Relaxed structures: IrAgCu6

In IrAgCu6, one Ag atom in 4 was replaced by Mg or Cd. All runs used one cell of 32 atoms, in which the atoms and the lattice relaxed.

IrAgCu6 (P4/mmm), relaxed in HSE06:
{"group": "P4/mmm", "cell": {"a": 3.73, "c": 7.444}, "sites": [["Ag", "1a", 0, 0, 0], ["Cu", "1c", 0.5, 0.5, 0], ["Cu", "1d", 0.5, 0.5, 0.5], ["Cu", "4i", 0, 0.5, 0.2576], ["Ir", "1b", 0, 0, 0.5]]}

Mg substituting for Ag in IrAgCu6 (P4/mmm), 1 in 4, relaxed in r2SCAN:
{"group": "I4/mmm", "cell": {"a": 7.416, "c": 14.65}, "sites": [["Ag", "2b", 0, 0, 0.5], ["Ag", "4c", 0, 0.5, 0], ["Cu", "8f", 0.25, 0.25, 0.25], ["Cu", "8h", 0.2498, 0.2498, 0], ["Cu", "16n", 0, 0.2491, 0.3715], ["Cu", "16n", 0, 0.2504, 0.1275], ["Ir", "4d", 0, 0.5, 0.25], ["Ir", "4e", 0, 0, 0.248], ["Mg", "2a", 0, 0, 0]]}

Mg substituting for Ag in IrAgCu6 (P4/mmm), 1 in 4, relaxed in PBEsol:
{"group": "I4/mmm", "cell": {"a": 7.38, "c": 14.589}, "sites": [["Ag", "2b", 0, 0, 0.5], ["Ag", "4c", 0, 0.5, 0], ["Cu", "8f", 0.25, 0.25, 0.25], ["Cu", "8h", 0.2499, 0.2499, 0.5], ["Cu", "16n", 0, 0.2491, 0.3718], ["Cu", "16n", 0, 0.2506, 0.1273], ["Ir", "4d", 0, 0.5, 0.25], ["Ir", "4e", 0, 0, 0.2481], ["Mg", "2a", 0, 0, 0]]}

Mg substituting for Ag in IrAgCu6 (P4/mmm), 1 in 4, relaxed in r2SCAN+SOC:
{"group": "I4/mmm", "cell": {"a": 7.413, "c": 14.665}, "sites": [["Ag", "2b", 0, 0, 0.5], ["Ag", "4c", 0, 0.5, 0], ["Cu", "8f", 0.25, 0.25, 0.25], ["Cu", "8h", 0.2499, 0.2499, 0], ["Cu", "16n", 0, 0.249, 0.3715], ["Cu", "16n", 0, 0.2505, 0.1274], ["Ir", "4d", 0, 0.5, 0.25], ["Ir", "4e", 0, 0, 0.248], ["Mg", "2a", 0, 0, 0]]}

Mg substituting for Ag in IrAgCu6 (P4/mmm), 1 in 4, relaxed in HSE06:
{"group": "I4/mmm", "cell": {"a": 7.48, "c": 14.82}, "sites": [["Ag", "2b", 0, 0, 0.5], ["Ag", "4c", 0, 0.5, 0], ["Cu", "8f", 0.25, 0.25, 0.25], ["Cu", "8h", 0.2498, 0.2498, 0.5], ["Cu", "16n", 0, 0.2491, 0.3706], ["Cu", "16n", 0, 0.2505, 0.1284], ["Ir", "4d", 0, 0.5, 0.25], ["Ir", "4e", 0, 0, 0.2482], ["Mg", "2a", 0, 0, 0]]}

Cd substituting for Ag in IrAgCu6 (P4/mmm), 1 in 4, relaxed in r2SCAN:
{"group": "I4/mmm", "cell": {"a": 7.421, "c": 14.704}, "sites": [["Ag", "2b", 0, 0, 0.5], ["Ag", "4c", 0, 0.5, 0], ["Cd", "2a", 0, 0, 0], ["Cu", "8f", 0.25, 0.25, 0.25], ["Cu", "8h", 0.248, 0.248, 0.5], ["Cu", "16n", 0, 0.2493, 0.3715], ["Cu", "16n", 0, 0.2518, 0.1286], ["Ir", "4d", 0, 0.5, 0.25], ["Ir", "4e", 0, 0, 0.2492]]}

Cd substituting for Ag in IrAgCu6 (P4/mmm), 1 in 4, relaxed in PBEsol:
{"group": "I4/mmm", "cell": {"a": 7.384, "c": 14.641}, "sites": [["Ag", "2b", 0, 0, 0.5], ["Ag", "4c", 0, 0.5, 0], ["Cd", "2a", 0, 0, 0], ["Cu", "8f", 0.25, 0.25, 0.25], ["Cu", "8h", 0.2481, 0.2481, 0.5], ["Cu", "16n", 0, 0.2494, 0.3718], ["Cu", "16n", 0, 0.2517, 0.1283], ["Ir", "4d", 0, 0.5, 0.25], ["Ir", "4e", 0, 0, 0.2493]]}

Cd substituting for Ag in IrAgCu6 (P4/mmm), 1 in 4, relaxed in r2SCAN+SOC:
{"group": "I4/mmm", "cell": {"a": 7.418, "c": 14.72}, "sites": [["Ag", "2b", 0, 0, 0.5], ["Ag", "4c", 0, 0.5, 0], ["Cd", "2a", 0, 0, 0], ["Cu", "8f", 0.25, 0.25, 0.25], ["Cu", "8h", 0.248, 0.248, 0.5], ["Cu", "16n", 0, 0.2493, 0.3715], ["Cu", "16n", 0, 0.2518, 0.1286], ["Ir", "4d", 0, 0.5, 0.25], ["Ir", "4e", 0, 0, 0.2492]]}

Cd substituting for Ag in IrAgCu6 (P4/mmm), 1 in 4, relaxed in HSE06:
{"group": "I4/mmm", "cell": {"a": 7.483, "c": 14.875}, "sites": [["Ag", "2b", 0, 0, 0.5], ["Ag", "4c", 0, 0.5, 0], ["Cd", "2a", 0, 0, 0], ["Cu", "8f", 0.25, 0.25, 0.25], ["Cu", "8h", 0.2479, 0.2479, 0.5], ["Cu", "16n", 0, 0.2494, 0.3706], ["Cu", "16n", 0, 0.2517, 0.1294], ["Ir", "4d", 0, 0.5, 0.25], ["Ir", "4e", 0, 0, 0.2493]]}
